Computed properties of CeZrS2 (R-3m)

CeZrS2 was built from CeTiS2 (R-3m; itself made from CeO by substitution) by replacing Ti by Zr.

How was it computed?
We optimised the atoms and lattice with plane-wave PBEsol in VASP, keeping the symmetry. For comparison we relaxed it with the machine-learned potential SevenNet-l3i5.

Computing times, on virtual CPUs of a shared server
Method | k-points | One run
PBEsol (VASP) | 11×11×11 | 2.7 min on 1 CPU
r2SCAN (VASP) | 11×11×11 | 8.6 min on 1 CPU
SevenNet-l3i5 | n/a | under 1 s on 1 CPU
One run is the wall time to compute the 4-atom cell from scratch, at fixed geometry with those k-points, plus any analysis of its bands, orbitals and charges, which differs between methods.

The density of states is a broadened average over interpolated bands, and can be 20% or more from the value at the Fermi level itself. The orbitals' densities at the program's own Fermi level add up to more than the PBEsol density of states. Two such values in three are over 10% too low, and some by half. The formation energy's elemental references include the S8 molecule. The Fermi velocity is from interpolated bands, which at times puts it 10 to 20% too low.

Where are the atoms?
The crystal is trigonal (R-3m). Its primitive cell in extended XYZ format, in Å:
4
Lattice="-1.9106 3.3093 0 1.9106 3.3093 0 -1.9106 -1.1031 -6.1037" pbc="T T T"
S -1.911 3.309 -4.705
S 0 2.206 -1.399
Zr 0 0 0
Ce -1.911 1.103 -3.052

What does the calculation predict?
Property | PBEsol | SevenNet-l3i5
Formation energy (eV/atom) | −1.854 | −1.729
Volume per atom (Å³) | 19.30 | 20.15
Bulk modulus (GPa) | n/a | 132
Density of states at E_F (states/eV per atom) | 1.23 | n/a
Mean Fermi velocity (10⁵ m/s) | 2.5 | n/a

It has no band gap in PBEsol, and the states at the Fermi level are mainly Ce f.

What is known of its stability?
At 0 K, SevenNet-l3i5 finds a vibration that is very soft or unstable.